Relaxed structures: MgScNi4

One point defect at a time was put into MgScNi4: Sc-on-Mg antisite; Sc vacancy; Ni vacancy. The perfect cell has 24 atoms. Its lattice was held, and the atoms relaxed.

A neutral Sc-on-Mg antisite in MgScNi4 (F-43m), 24-atom cell, relaxed in r2SCAN:
{"group": "P-43m", "cell": {"a": 6.786}, "sites": [["Mg", "3d", 0, 0, 0.5], ["Ni", "4e", 0.1263, 0.1263, 0.8737], ["Ni", "12i", 0.1263, 0.3751, 0.6249], ["Sc", "1b", 0.5, 0.5, 0.5], ["Sc", "4e", 0.2454, 0.2454, 0.2454]]}

A neutral Sc-on-Mg antisite in MgScNi4 (F-43m), 24-atom cell, relaxed in PBEsol:
{"group": "P-43m", "cell": {"a": 6.76}, "sites": [["Mg", "3d", 0, 0, 0.5], ["Ni", "4e", 0.1262, 0.1262, 0.8738], ["Ni", "12i", 0.1263, 0.3752, 0.6248], ["Sc", "1b", 0.5, 0.5, 0.5], ["Sc", "4e", 0.2457, 0.2457, 0.2457]]}

A neutral Sc vacancy in MgScNi4 (F-43m), 24-atom cell, relaxed in r2SCAN:
{"group": "P-43m", "cell": {"a": 6.786}, "sites": [["Mg", "4e", 0.2232, 0.2232, 0.2232], ["Ni", "4e", 0.3767, 0.3767, 0.6233], ["Ni", "12i", 0.1288, 0.1288, 0.6183], ["Sc", "3c", 0, 0.5, 0.5]]}

A neutral Sc vacancy in MgScNi4 (F-43m), 24-atom cell, relaxed in PBEsol:
{"group": "P-43m", "cell": {"a": 6.76}, "sites": [["Mg", "4e", 0.2239, 0.2239, 0.2239], ["Ni", "4e", 0.3766, 0.3766, 0.6234], ["Ni", "12i", 0.1288, 0.1288, 0.6185], ["Sc", "3c", 0, 0.5, 0.5]]}

A neutral Ni vacancy in MgScNi4 (F-43m), 24-atom cell, relaxed in r2SCAN:
{"group": "R3m", "cell": {"a": 9.597, "c": 11.754}, "sites": [["Mg", "3a", 0, 0, 0.7501], ["Mg", "9b", 0.001, 0.5005, 0.7506], ["Ni", "9b", 0.0007, 0.5003, 0.3757], ["Ni", "9b", 0.0818, 0.1636, 0.5416], ["Ni", "9b", 0.1654, 0.0827, 0.2079], ["Ni", "18c", 0.001, 0.252, 0.875], ["Sc", "3a", 0, 0, 0.9986], ["Sc", "9b", 0.0004, 0.5002, 0.9995]]}

A neutral Ni vacancy in MgScNi4 (F-43m), 24-atom cell, relaxed in PBEsol:
{"group": "R3m", "cell": {"a": 9.56, "c": 11.708}, "sites": [["Mg", "3a", 0, 0, 0.7502], ["Mg", "9b", 0.0002, 0.5001, 0.7503], ["Ni", "9b", 0.0006, 0.5003, 0.3756], ["Ni", "9b", 0.0819, 0.1639, 0.5411], ["Ni", "9b", 0.1653, 0.0827, 0.2086], ["Ni", "18c", 0.0008, 0.2518, 0.875], ["Sc", "3a", 0, 0, 0.9992], ["Sc", "9b", 0.1667, 0.3335, 0.3326]]}
